Crystal record: TaNbN2 (Pm)

The starting structure is that of TaN (P-62m), with 1/2 of the Ta replaced by Nb in one ordered arrangement.

Method
PBE: plane-wave DFT (VASP), gave the structure
MACE-MPA-0: machine-learned potential, relaxed for itself

Computing times, on virtual CPUs of a shared server
Method | k-points | One run
PBE (VASP) | 7×12×4 | 3 min on 4 CPUs
LAK (VASP) | 7×12×4 | 4.1 min on 8 CPUs
MACE-MPA-0 | n/a | under 1 s on 1 CPU
One run is the wall time to compute the 12-atom cell from scratch, at fixed geometry with those k-points, plus any analysis of its bands, orbitals and charges, which differs between methods.

The density of states is a broadened average over interpolated bands, and can be 20% or more from the value at the Fermi level itself.

Structure
The crystal is monoclinic (Pm). Its primitive cell in extended XYZ format, in Å:
12
Lattice="5.2359 0 0.0004 0 2.9178 0 0.0007 0 9.0685" pbc="T T T"
N 1.01 0 1.773
N 3.63 0 2.762
N 3.181 0 9.057
N 3.658 0 6.312
N 1.038 0 7.29
N 0.574 0 4.546
Nb 5.233 0 0.003
Nb 2.603 1.459 1.508
Nb 5.226 1.459 3.025
Ta 2.622 0 4.533
Ta 0.015 1.459 6.048
Ta 2.628 1.459 7.556

Properties
Method | Formation energy (eV/atom) | Volume per atom (Å³) | Bulk modulus (GPa) | Density of states within 0.4 eV of E_F (states/eV per atom)
PBE | −1.184 | 11.55 | n/a | 0.13
MACE-MPA-0 | −1.003 | 11.37 | 347 | n/a

It has no band gap in PBE, and the states at the Fermi level are mainly Nb d and Ta d.

Stability
At 0 K, MACE-MPA-0 finds it unstable, with imaginary vibration in a supercell of 48 atoms (down to 68i cm⁻¹).